Crystal record: MnGe4SSe4 (R3m)

MnGe4SSe4 was derived from SnGe4SSe4 (R3m; itself made from GeSe by substitution) by replacing Sn by Mn.

Method
PBEsol: plane-wave DFT, gave the structure
HSE06: hybrid DFT, relaxed for itself
PET-OMat-S: machine-learned potential, relaxed for itself

Computing times, on virtual CPUs of a shared Intel Xeon server
Method | k-points | One run
PBEsol | 9×9×9 | 4.2 min on 2 CPUs
HSE06 | 4×4×4 | 1.9 min on 4 CPUs
PET-OMat-S | n/a | under 1 s on 1 CPU
One run is the wall time to compute the 10-atom cell from scratch, at fixed geometry with those k-points, plus any analysis of its bands, orbitals and charges, which differs between methods. Semilocal runs correct the energies, forces and stresses of HSE06 for a coarse k-mesh, and a single run's time leaves them out.

A machine-learned potential finds that this structure, once disturbed, distorts and gains at least 16 meV per atom. The formation energy's elemental references include antiferromagnetic fcc Mn and the S8 molecule. The HSE06 k-mesh is coarse, which can put its gap about 0.1 eV off. Bulk MnGe4SSe4 was computed with parallel spins. At its relaxed geometry under PBEsol, the lower of two antiparallel starts ends about 40 meV per magnetic atom lower, so the moment, gap and stability given are not the ground state's.

Properties
Property | PBEsol | HSE06 | PET-OMat-S
Band gap (eV) | 0.12 | 0.90 | n/a
Formation energy (eV/atom) | −0.253 | −0.325 | −0.255
Spin moment per atom (μB) | 0.50 | 0.50 | n/a
Volume per atom (Å³) | 20.58 | 22.18 | 22.64
Harmonic-mean electron mass (m_e) | n/a | 0.361 | n/a
Harmonic-mean hole mass (m_e) | n/a | 0.48 | n/a

The PBEsol gap is so narrow that the bands may be crossed or inverted.

Stability
At 0 K, PBEsol finds no imaginary vibration at the zone centre, though PET-OMat-S finds it unstable against strain.

Structure
The crystal is trigonal, R3m (No. 160, hexagonal axes), with a = 3.873 Å, c = 47.535 Å. Its sites are S 3a (0, 0, 0.6951); Ge 3a (0, 0, 0.3975), 3a (0, 0, 0.7997), 3a (0, 0, 0.2017), 3a (0, 0, 0.6034); Se 3a (0, 0, 0.0963), 3a (0, 0, 0.4986), 3a (0, 0, 0.9008), 3a (0, 0, 0.3034); Mn 3a (0, 0, 0.0038).